Relaxed structures: AlP

Films of AlP with (11-20) faces were cut to different thicknesses. Each has the bulk's composition, and bare surfaces. The in-plane lattice was held at the bulk's, and all atoms relaxed.

The (11-20) surface of AlP (P63mc), 3.9 Å film, relaxed in PBE (ABINIT):
8
Lattice="6.3811 0 0 0 6.7335 0 0 0 14.9431" pbc="T T F"
P 4.108 1.091 6.334
P 0.917 5.642 6.334
Al 6.261 0.807 7.161
Al 3.071 5.926 7.161
Al 3.071 2.56 7.782
Al 6.261 4.174 7.782
P 0.917 2.276 8.609
P 4.108 4.458 8.609

The (11-20) surface of AlP (P63mc), 7.8 Å film, relaxed in PBE (ABINIT):
16
Lattice="6.3811 0 0 0 6.7335 0 0 0 18.8292" pbc="T T F"
P 4.014 1.216 6.325
P 0.823 5.517 6.325
Al 6.188 0.756 6.98
Al 2.998 5.977 6.98
Al 3.287 2.212 8.344
Al 0.096 4.521 8.344
P 0.869 2.247 8.463
P 4.059 4.486 8.463
P 4.059 1.12 10.366
P 0.869 5.614 10.366
Al 0.096 1.154 10.485
Al 3.287 5.579 10.485
Al 2.998 2.611 11.849
Al 6.188 4.123 11.849
P 0.823 2.151 12.505
P 4.014 4.583 12.505

The (11-20) surface of AlP (P63mc), 15.5 Å film, relaxed in PBE (ABINIT):
32
Lattice="6.3811 0 0 0 6.7335 0 0 0 26.6014" pbc="T T F"
P 3.974 1.223 6.333
P 0.783 5.511 6.333
Al 6.151 0.755 6.963
Al 2.96 5.979 6.963
Al 3.246 2.214 8.36
P 0.834 2.254 8.438
Al 0.056 4.52 8.36
P 4.025 4.48 8.438
Al 0.04 1.126 10.403
P 4.021 1.13 10.364
P 0.831 5.604 10.364
Al 3.23 5.608 10.403
P 0.838 2.248 12.34
Al 3.23 2.241 12.316
Al 0.039 4.493 12.316
P 4.028 4.485 12.34
Al 0.039 1.126 14.286
P 4.028 1.119 14.261
P 0.838 5.615 14.261
Al 3.23 5.607 14.286
P 0.831 2.237 16.237
Al 3.23 2.241 16.199
Al 0.04 4.493 16.199
P 4.021 4.496 16.237
P 4.025 1.113 18.163
Al 0.056 1.153 18.242
P 0.834 5.621 18.163
Al 3.246 5.58 18.242
Al 2.96 2.612 19.638
Al 6.151 4.121 19.638
P 0.783 2.144 20.268
P 3.974 4.59 20.268
